Crystal record: Cu4Si2TeSe5 (P1)

Cu4Si2TeSe5 was modelled from Cu2SiSe3 (Cc) by replacing 16.7% of the Se by Te in an ordered pattern.

The geometry is from HSE06 (VASP, 500 eV cutoff). Values from r2SCAN (VASP) follow a separate relaxation.

Computing times, on virtual CPUs of a shared Intel Xeon server
Method | k-points | One run
HSE06 (VASP) | 3×3×3 | 15 min on 16 CPUs
r2SCAN (VASP) | 5×5×4 | 3.5 min on 16 CPUs
revPBE0 (VASP) | 3×3×2 | 5.2 min on 12 CPUs
One run is the wall time to compute the 12-atom cell from scratch, at fixed geometry with those k-points, plus any analysis of its bands, orbitals and charges, which differs between methods. Semilocal runs correct the energies, forces and stresses of HSE06 (VASP) for a coarse k-mesh, and a single run's time leaves them out.

Spin-orbit coupling is left out of the properties listed below, though the crystal holds Te. The HSE06 k-mesh is coarse, which can put its gap about 0.05 eV off.

data_Cu4Si2TeSe5
_symmetry_space_group_name_H-M 'P1'
_symmetry_Int_Tables_number 1
_cell_length_a 6.741
_cell_length_b 6.827
_cell_length_c 6.882
_cell_angle_alpha 60.47
_cell_angle_beta 81.35
_cell_angle_gamma 72.21
loop_
_atom_site_label
_atom_site_fract_x
_atom_site_fract_y
_atom_site_fract_z
Si1 0.0221 0.3991 0.1655
Si2 0.5229 0.5596 0.8329
Cu1 0.9918 0.0958 0.8059
Cu2 0.5212 0.9098 0.1766
Cu3 0.5016 0.2484 0.4883
Cu4 0.9964 0.7165 0.5286
Te1 0.124 0.0197 0.1701
Se1 0.6146 0.2162 0.8267
Se2 0.1489 0.6857 0.8479
Se3 0.6491 0.5361 0.1517
Se4 0.6237 0.8513 0.5298
Se5 0.1248 0.3726 0.476

At 0 K, the machine-learned potential PET-OMAD-S finds no imaginary vibration at the zone centre. Its HSE06 energy of mixing from Cu2SiSe3 and Cu2SiTe3 in the Cc structure is +17 meV/atom.

Property | Method and value
Band gap (eV) | HSE06 gives 1.29, r2SCAN gives 0.50
Formation energy (eV/atom) | HSE06 gives −0.376, r2SCAN gives −0.302
Volume per atom (Å³) | HSE06 gives 21.87, r2SCAN gives 21.51

In HSE06 the gap is direct; the valence edge is mainly Cu d and Se p. revPBE0 typically makes a semiconductor's gap 0.6 eV too wide. The hybrid revPBE0 in the program VASP disagrees on the band gap, giving 1.99 eV. PBEsol in the program VASP disagrees on the band gap, giving 0.16 eV.